Relaxed structures: CaAl2B2O7

In CaAl2B2O7, one Al atom in 8 was replaced by Zn, Cd or Sn. All runs used one cell of 48 atoms, in which the atoms and the lattice relaxed.

CaAl2B2O7 (R32), relaxed in r2SCAN+D3(BJ)-ATM:
{"group": "R32", "cell": {"a": 4.793, "c": 23.543}, "sites": [["Al", "6c", 0, 0, 0.4289], ["B", "6c", 0, 0, 0.2676], ["Ca", "3a", 0, 0, 0], ["O", "3b", 0, 0, 0.5], ["O", "18f", 0.0315, 0.4003, 0.9362]]}

CaAl2B2O7 (R32), relaxed in HISS:
{"group": "R32", "cell": {"a": 4.79, "c": 23.55}, "sites": [["Al", "6c", 0, 0, 0.4291], ["B", "6c", 0, 0, 0.2673], ["Ca", "3a", 0, 0, 0], ["O", "3b", 0, 0, 0.5], ["O", "18f", 0.0316, 0.4033, 0.936]]}

Zn substituting for Al in CaAl2B2O7 (R32), 1 in 8, spin-polarized, relaxed in r2SCAN:
{"group": "R3", "cell": {"a": 9.631, "c": 23.763}, "sites": [["Al", "3a", 0, 0, 0.5766], ["Al", "9b", 0.0001, 0.4993, 0.4292], ["Al", "9b", 0.1661, 0.8326, 0.904], ["B", "3a", 0, 0, 0.2657], ["B", "3a", 0, 0, 0.7324], ["B", "9b", 0.0051, 0.5038, 0.7316], ["B", "9b", 0.1672, 0.3352, 0.6016], ["Ca", "3a", 0, 0, 0.9996], ["Ca", "9b", 0.0019, 0.4984, 0.0003], ["O", "3a", 0, 0, 0.5048], ["O", "9b", 0.0035, 0.5016, 0.4999], ["O", "9b", 0.0132, 0.8202, 0.065], ["O", "9b", 0.0165, 0.3146, 0.0643], ["O", "9b", 0.0198, 0.8683, 0.7304], ["O", "9b", 0.035, 0.3534, 0.6027], ["O", "9b", 0.0358, 0.8519, 0.605], ["O", "9b", 0.148, 0.6818, 0.6029], ["O", "9b", 0.1499, 0.1337, 0.2675], ["O", "9b", 0.1727, 0.6994, 0.0598], ["Zn", "3a", 0, 0, 0.4289]]}

Zn substituting for Al in CaAl2B2O7 (R32), 1 in 8, spin-polarized, relaxed in PBEsol:
{"group": "R3", "cell": {"a": 9.636, "c": 23.743}, "sites": [["Al", "3a", 0, 0, 0.5766], ["Al", "9b", 0.166, 0.3333, 0.7622], ["Al", "9b", 0.1663, 0.8326, 0.9042], ["B", "3a", 0, 0, 0.2662], ["B", "3a", 0, 0, 0.7321], ["B", "9b", 0.0049, 0.5035, 0.7312], ["B", "9b", 0.1672, 0.3351, 0.6019], ["Ca", "3a", 0, 0, 0.9995], ["Ca", "9b", 0.002, 0.4987, 0.0004], ["O", "3a", 0, 0, 0.5047], ["O", "9b", 0.0029, 0.5014, 0.4999], ["O", "9b", 0.0136, 0.8215, 0.0645], ["O", "9b", 0.0165, 0.3159, 0.0638], ["O", "9b", 0.0181, 0.867, 0.7301], ["O", "9b", 0.0337, 0.3518, 0.603], ["O", "9b", 0.0345, 0.8504, 0.6053], ["O", "9b", 0.1495, 0.682, 0.6031], ["O", "9b", 0.1497, 0.1348, 0.2679], ["O", "9b", 0.1717, 0.6983, 0.0597], ["Zn", "3a", 0, 0, 0.4288]]}

Zn substituting for Al in CaAl2B2O7 (R32), 1 in 8, spin-polarized, relaxed in r2SCAN+D3(BJ)-ATM:
{"group": "R3", "cell": {"a": 9.614, "c": 23.705}, "sites": [["Al", "3a", 0, 0, 0.4234], ["Al", "9b", 0.0002, 0.5007, 0.4293], ["Al", "9b", 0.166, 0.3335, 0.9042], ["B", "3a", 0, 0, 0.2677], ["B", "3a", 0, 0, 0.7343], ["B", "9b", 0.0019, 0.5006, 0.7316], ["B", "9b", 0.168, 0.8296, 0.6018], ["Ca", "3a", 0, 0, 0.0003], ["Ca", "9b", 0.1649, 0.3351, 0.3331], ["O", "3a", 0, 0, 0.4953], ["O", "9b", 0.0149, 0.3137, 0.0639], ["O", "9b", 0.0151, 0.815, 0.0636], ["O", "9b", 0.0158, 0.8659, 0.7325], ["O", "9b", 0.0323, 0.8391, 0.6069], ["O", "9b", 0.0348, 0.3516, 0.6024], ["O", "9b", 0.1514, 0.1321, 0.2698], ["O", "9b", 0.1538, 0.6799, 0.6017], ["O", "9b", 0.1686, 0.3373, 0.8334], ["O", "9b", 0.1839, 0.1485, 0.395], ["Zn", "3a", 0, 0, 0.5712]]}

Zn substituting for Al in CaAl2B2O7 (R32), 1 in 8, spin-polarized, relaxed in HISS:
{"group": "R3", "cell": {"a": 9.623, "c": 23.673}, "sites": [["Al", "3a", 0, 0, 0.4218], ["Al", "9b", 0.0002, 0.4998, 0.4295], ["Al", "9b", 0.0009, 0.4984, 0.5709], ["B", "3a", 0, 0, 0.2677], ["B", "3a", 0, 0, 0.7342], ["B", "9b", 0.0024, 0.5015, 0.7321], ["B", "9b", 0.1666, 0.8272, 0.6015], ["Ca", "3a", 0, 0, 0.9998], ["Ca", "9b", 0.1654, 0.3362, 0.3323], ["O", "3a", 0, 0, 0.4951], ["O", "9b", 0.0148, 0.8134, 0.0641], ["O", "9b", 0.0164, 0.3131, 0.0642], ["O", "9b", 0.019, 0.8687, 0.7322], ["O", "9b", 0.0322, 0.8373, 0.6058], ["O", "9b", 0.0378, 0.3527, 0.6024], ["O", "9b", 0.1521, 0.1287, 0.27], ["O", "9b", 0.1529, 0.6787, 0.6017], ["O", "9b", 0.1673, 0.3367, 0.8335], ["O", "9b", 0.1844, 0.1486, 0.396], ["Zn", "3a", 0, 0, 0.5729]]}

Cd substituting for Al in CaAl2B2O7 (R32), 1 in 8, spin-polarized, relaxed in r2SCAN:
48
Lattice="4.8198 8.3548 0.1343 4.8093 -8.3487 -0.1055 -4.8369 2.6655 -7.9096" pbc="T T T"
Ca 4.823 2.664 -7.779
O -0.435 -1.285 -6.948
O 1.88 -3.195 -6.489
B 0.073 -0.106 -6.515
O 1.813 2.709 -6.461
O -0.4 6.943 -6.541
O 1.444 -0.001 -6.363
O -2.82 2.774 -6.445
O -0.723 1.005 -6.342
B 2.416 3.933 -6.293
B -2.218 4.003 -6.331
O -0.849 4.11 -6.288
O 1.713 5.111 -6.296
O 4.082 0.937 -6.219
O 3.774 3.915 -6.218
B 0.096 8.203 -6.24
O 1.464 8.366 -6.223
Al -2.322 1.263 -5.618
Al 2.435 1.254 -5.605
Al 0.092 5.474 -5.638
Cd 0.045 -2.878 -5.5
O 4.816 -2.641 -4.076
O 2.42 -6.951 -4.043
O 2.363 1.41 -3.927
O -0.136 -2.049 -3.663
Al 4.713 -2.775 -2.4
Al 2.304 1.413 -2.248
Al 7.153 1.392 -2.226
O 4.1 -4.348 -1.856
Al 4.685 5.673 -1.911
B 4.685 -5.573 -1.697
O 3.672 -1.567 -1.585
B 2.323 -1.379 -1.559
O 6.562 -0.146 -1.556
B 4.709 2.779 -1.561
O 4.15 4.037 -1.627
O 3.876 -6.678 -1.505
O 6.252 -2.505 -1.537
B 7.066 -1.408 -1.457
O 1.769 -0.131 -1.529
O 1.241 2.633 -1.505
O 6.067 2.615 -1.494
O 1.488 -2.479 -1.426
O 3.874 1.696 -1.443
O 3.589 6.731 -1.038
Ca 7.136 -4.171 -0.063
Ca 4.767 -0.031 -0.016
Ca 7.231 4.125 0.043

Cd substituting for Al in CaAl2B2O7 (R32), 1 in 8, spin-polarized, relaxed in PBEsol:
48
Lattice="4.8164 8.3622 0.1225 4.8077 -8.3572 -0.0955 -4.8332 2.6791 -7.9263" pbc="T T T"
Ca 4.823 2.664 -7.821
O -0.456 -1.264 -6.942
O 1.866 -3.173 -6.509
B 0.065 -0.079 -6.531
O 1.791 2.748 -6.463
O -2.853 2.794 -6.454
O -0.445 6.977 -6.524
O 1.441 0.026 -6.401
O -0.727 1.043 -6.367
B -2.238 4.021 -6.363
O 3.767 3.948 -6.299
B 2.403 3.975 -6.328
O -0.865 4.13 -6.34
O 1.703 5.158 -6.319
B 0.079 8.235 -6.258
O 1.453 8.378 -6.255
O 4.082 0.982 -6.236
Al 0.072 5.494 -5.652
Al -2.335 1.278 -5.633
Al 2.427 1.281 -5.62
Cd 0.031 -2.873 -5.512
O 4.794 -2.678 -4.072
O 2.407 -6.957 -4.043
O 2.352 1.418 -3.936
O -0.174 -2.11 -3.682
Al 4.717 -2.793 -2.388
Al 2.319 1.411 -2.25
Al 7.167 1.384 -2.232
Al 4.692 5.662 -1.945
O 4.101 -4.365 -1.821
B 4.707 -5.588 -1.684
O 3.689 -1.565 -1.574
B 2.332 -1.387 -1.55
O 4.161 4.026 -1.577
O 3.916 -6.716 -1.525
O 6.271 -2.524 -1.542
B 7.083 -1.419 -1.455
O 6.568 -0.155 -1.547
O 1.776 -0.133 -1.52
O 3.908 1.669 -1.465
O 1.27 2.649 -1.498
O 6.096 2.616 -1.478
B 4.732 2.77 -1.546
O 1.502 -2.49 -1.416
O 3.608 6.733 -1.038
Ca 7.143 -4.161 -0.058
Ca 4.773 -0.033 -0.035
Ca 7.227 4.141 0.037

Cd substituting for Al in CaAl2B2O7 (R32), 1 in 8, spin-polarized, relaxed in r2SCAN+D3(BJ)-ATM:
48
Lattice="4.8019 8.325 0.1334 4.7923 -8.3189 -0.1372 -4.7928 2.6406 -7.8394" pbc="T T T"
Ca 4.822 2.64 -7.719
O -0.374 -1.325 -6.943
O 1.915 -3.225 -6.468
B 0.13 -0.154 -6.479
O 1.872 2.655 -6.471
O -0.331 6.879 -6.542
O -2.752 2.717 -6.426
O 1.498 -0.062 -6.304
O -0.659 0.957 -6.295
B -2.159 3.948 -6.279
O 4.128 0.889 -6.179
B 2.464 3.873 -6.227
O -0.793 4.052 -6.21
O 1.769 5.054 -6.236
B 0.157 8.129 -6.19
O 3.814 3.83 -6.07
O 1.523 8.283 -6.145
Al -2.251 1.226 -5.567
Al 2.48 1.214 -5.579
Al 0.144 5.43 -5.598
Cd 0.105 -2.887 -5.453
O 4.826 -2.589 -4.083
O -2.316 1.423 -3.895
O 2.383 1.424 -3.912
O -0.166 -1.983 -3.666
Al 4.675 -2.741 -2.414
Al 2.271 1.425 -2.239
Al 7.115 1.41 -2.225
O 4.042 -4.314 -1.901
Al 4.636 5.683 -1.925
B 4.634 -5.528 -1.704
O 4.094 4.043 -1.684
O 3.628 -1.535 -1.608
B 2.278 -1.36 -1.567
O 6.505 -0.131 -1.594
B 4.657 2.791 -1.576
O 6.196 -2.483 -1.521
B 7.015 -1.387 -1.469
O 1.713 -0.117 -1.544
O 1.204 2.646 -1.515
O 6.014 2.629 -1.52
O 3.822 -6.621 -1.443
O 1.453 -2.462 -1.418
O 3.823 1.715 -1.404
O 3.552 6.726 -1.02
Ca 7.113 -4.169 -0.109
Ca 4.74 -0.039 -0.037
Ca 7.197 4.101 0.021

Cd substituting for Al in CaAl2B2O7 (R32), 1 in 8, spin-polarized, relaxed in HSE06:
48
Lattice="4.8447 8.3857 0.0891 4.84 -8.3831 -0.0616 -4.8646 2.7205 -7.9596" pbc="T T T"
Ca 4.857 2.732 -7.807
O -0.59 -1.195 -6.844
O 1.874 -3.143 -6.584
B -0.013 -0.019 -6.517
O -0.409 7.004 -6.543
O 1.363 0.048 -6.424
O -0.779 1.112 -6.39
O 1.75 2.747 -6.443
O -2.89 2.873 -6.417
B -2.261 4.099 -6.393
O -0.892 4.174 -6.354
O 1.678 5.143 -6.363
O 4.019 0.956 -6.317
O 3.732 3.949 -6.302
B 2.383 3.958 -6.337
B 0.048 8.286 -6.307
O 1.404 8.504 -6.312
Al 0.07 5.505 -5.676
Cd 0.015 -2.86 -5.635
Al -2.377 1.345 -5.648
Al 2.389 1.278 -5.646
O 4.85 -2.701 -4.061
O 2.368 1.338 -3.959
O -2.407 1.371 -3.96
O 0.03 -2.126 -3.659
Al 4.781 -2.792 -2.381
Al 2.342 1.399 -2.281
Al 7.226 1.394 -2.252
Al 4.781 5.675 -1.897
O 4.191 -4.35 -1.765
B 4.757 -5.591 -1.682
O 6.345 -2.498 -1.557
O 3.742 -1.565 -1.589
O 1.28 2.637 -1.565
B 4.773 2.782 -1.592
O 4.235 4.057 -1.603
O 3.939 -6.691 -1.521
B 2.397 -1.379 -1.548
B 7.148 -1.397 -1.488
O 1.84 -0.135 -1.497
O 6.645 -0.136 -1.538
O 3.929 1.714 -1.514
O 6.128 2.617 -1.532
O 1.565 -2.485 -1.427
O 3.658 6.793 -1.182
Ca 7.21 -4.182 -0.033
Ca 4.811 -0.005 -0.001
Ca 7.241 4.126 0.051

Sn substituting for Al in CaAl2B2O7 (R32), 1 in 8, spin-polarized, relaxed in r2SCAN:
48
Lattice="4.7959 8.3271 -0.0801 4.7973 -8.328 -0.1382 -4.6169 2.7486 -7.8184" pbc="T T T"
Ca 0.213 -5.517 -7.829
O 1.836 -3.225 -6.907
O -0.324 -1.28 -6.504
O 1.616 0.082 -6.506
O 2.055 2.834 -6.47
B -2.111 4.059 -6.479
O -0.312 7.037 -6.478
B 0.251 -0.032 -6.429
O -0.55 1.075 -6.385
O -0.76 4.241 -6.44
O 1.821 5.213 -6.394
O 1.617 8.414 -6.428
O 4.27 1.074 -6.318
O -2.662 2.815 -6.346
B 2.603 4.088 -6.341
O 3.974 4.178 -6.313
B 0.25 8.286 -6.317
Al 2.624 1.32 -5.702
Al 0.212 5.525 -5.685
Al -2.129 1.308 -5.579
Sn 0.41 -2.795 -5.337
O 4.823 -2.742 -4.15
O 2.461 1.278 -4.033
O -2.193 1.369 -3.897
O 4.165 5.984 -3.805
Al 4.742 -2.742 -2.47
Al 2.36 1.392 -2.362
Al 7.232 1.395 -2.439
Al 4.655 5.651 -2.202
B 4.77 -5.503 -1.752
O 1.323 2.704 -1.771
O 4.189 -4.257 -1.713
O 6.302 -2.449 -1.667
O 3.704 -1.506 -1.699
B 2.343 -1.35 -1.655
O 6.634 -0.102 -1.699
O 6.141 2.618 -1.733
B 4.779 2.769 -1.707
O 4.239 4.03 -1.651
O 1.534 -2.463 -1.6
B 7.137 -1.368 -1.627
O 3.95 1.683 -1.599
O 3.973 -6.605 -1.511
O 1.792 -0.096 -1.547
O 3.674 6.744 -1.211
Ca 4.818 -0.023 -0.155
Ca 7.195 4.127 -0.183
Ca 2.412 4.175 -0.161

Sn substituting for Al in CaAl2B2O7 (R32), 1 in 8, spin-polarized, relaxed in PBEsol:
48
Lattice="4.8008 8.3315 -0.0753 4.808 -8.3356 -0.1257 -4.6397 2.756 -7.8291" pbc="T T T"
Ca 0.204 -5.526 -7.836
O 1.858 -3.193 -6.891
O -0.371 -1.262 -6.514
O 1.597 0.078 -6.502
O 2.024 2.843 -6.475
B -2.124 4.073 -6.486
O -0.341 7.047 -6.481
B 0.225 -0.019 -6.436
O -0.566 1.102 -6.398
O -2.703 2.837 -6.354
B 2.587 4.096 -6.359
O -0.763 4.229 -6.447
O 1.814 5.233 -6.404
O 1.598 8.424 -6.445
O 4.258 1.087 -6.327
O 3.963 4.173 -6.346
B 0.226 8.3 -6.332
Al 2.606 1.328 -5.702
Al 0.197 5.531 -5.691
Al -2.155 1.322 -5.592
Sn 0.38 -2.788 -5.354
O 4.821 -2.75 -4.139
O 2.456 1.29 -4.026
O -2.216 1.373 -3.905
O 4.159 5.98 -3.796
Al 4.753 -2.754 -2.453
Al 7.245 1.391 -2.425
Al 2.368 1.393 -2.348
Al 4.668 5.646 -2.192
B 4.786 -5.515 -1.73
O 4.188 -4.272 -1.693
O 6.323 -2.467 -1.651
O 3.721 -1.505 -1.678
O 6.637 -0.11 -1.682
O 6.161 2.623 -1.706
O 1.337 2.713 -1.743
B 4.793 2.764 -1.686
O 1.55 -2.479 -1.596
B 2.354 -1.357 -1.643
B 7.153 -1.376 -1.61
O 3.971 1.667 -1.591
O 4.241 4.024 -1.627
O 3.998 -6.632 -1.51
O 1.792 -0.103 -1.537
O 3.685 6.753 -1.204
Ca 7.201 4.132 -0.173
Ca 2.421 4.188 -0.15
Ca 4.829 -0.024 -0.149

Sn substituting for Al in CaAl2B2O7 (R32), 1 in 8, spin-polarized, relaxed in r2SCAN+D3(BJ)-ATM:
48
Lattice="4.7798 8.2875 -0.0204 4.7865 -8.2927 -0.1694 -4.627 2.6948 -7.7527" pbc="T T T"
Ca 0.182 -5.544 -7.793
O 1.861 -3.311 -6.846
O -0.25 -1.402 -6.559
O 2.094 2.711 -6.499
O -0.252 6.909 -6.517
B 0.306 -0.156 -6.367
O -2.595 2.672 -6.412
B -2.074 3.937 -6.407
O 1.674 -0.057 -6.345
O -0.49 0.951 -6.304
O 4.31 0.965 -6.253
B 2.62 3.96 -6.255
O -0.732 4.118 -6.262
O 1.844 5.085 -6.291
B 0.299 8.147 -6.233
O 1.669 8.245 -6.23
O 3.985 4.031 -6.12
Al 2.667 1.242 -5.645
Al 0.238 5.447 -5.61
Al -2.073 1.224 -5.523
Sn 0.441 -2.864 -5.287
O 4.843 -2.62 -4.123
O 2.53 1.374 -3.981
O -2.145 1.448 -3.857
O 4.244 6.176 -3.764
Al 4.674 -2.68 -2.452
Al 7.155 1.429 -2.385
Al 2.302 1.43 -2.323
Al 4.599 5.692 -2.161
B 4.671 -5.447 -1.754
O 4.077 -4.212 -1.787
O 4.124 4.047 -1.756
O 3.622 -1.457 -1.688
O 6.529 -0.087 -1.727
O 6.038 2.635 -1.697
O 1.231 2.717 -1.744
B 4.679 2.796 -1.684
O 6.193 -2.417 -1.562
B 2.262 -1.317 -1.635
B 7.04 -1.341 -1.591
O 1.685 -0.074 -1.598
O 1.462 -2.433 -1.507
O 3.843 1.727 -1.461
O 3.87 -6.532 -1.436
O 3.587 6.739 -1.155
Ca 4.78 -0.039 -0.128
Ca 2.395 4.129 -0.142
Ca 7.169 4.076 -0.13

Sn substituting for Al in CaAl2B2O7 (R32), 1 in 8, spin-polarized, relaxed in HSE06:
48
Lattice="4.8027 8.3317 -0.0773 4.8041 -8.3326 -0.1343 -4.6297 2.7508 -7.8542" pbc="T T T"
Ca 0.212 -5.521 -7.882
O 1.842 -3.211 -6.912
O -0.346 -1.27 -6.51
O 1.588 0.095 -6.513
O 2.039 2.842 -6.48
B -2.124 4.072 -6.495
O -0.773 4.246 -6.459
O -0.327 7.043 -6.466
O 1.589 8.435 -6.46
B 0.226 -0.024 -6.438
O -0.578 1.079 -6.407
O 4.245 1.073 -6.357
O -2.682 2.832 -6.368
B 2.585 4.094 -6.375
O 3.954 4.193 -6.38
O 1.803 5.216 -6.422
B 0.227 8.295 -6.336
Al 2.609 1.327 -5.717
Al 0.201 5.524 -5.692
Al -2.159 1.317 -5.605
Sn 0.376 -2.806 -5.373
O 4.839 -2.767 -4.152
O 2.474 1.292 -4.046
O -2.225 1.355 -3.923
O 4.173 5.939 -3.815
Al 4.766 -2.753 -2.473
Al 7.243 1.392 -2.458
Al 2.382 1.395 -2.375
Al 4.671 5.645 -2.211
B 4.791 -5.514 -1.765
O 1.338 2.694 -1.766
O 4.219 -4.268 -1.706
O 6.324 -2.445 -1.668
O 3.719 -1.522 -1.706
B 2.361 -1.355 -1.673
O 6.654 -0.101 -1.697
O 6.16 2.619 -1.74
B 4.801 2.772 -1.705
O 3.991 -6.616 -1.557
O 1.544 -2.457 -1.621
B 7.158 -1.366 -1.638
O 1.823 -0.099 -1.562
O 3.973 1.688 -1.614
O 4.268 4.032 -1.619
O 3.688 6.755 -1.241
Ca 7.206 4.138 -0.179
Ca 4.822 -0.022 -0.149
Ca 2.417 4.183 -0.143
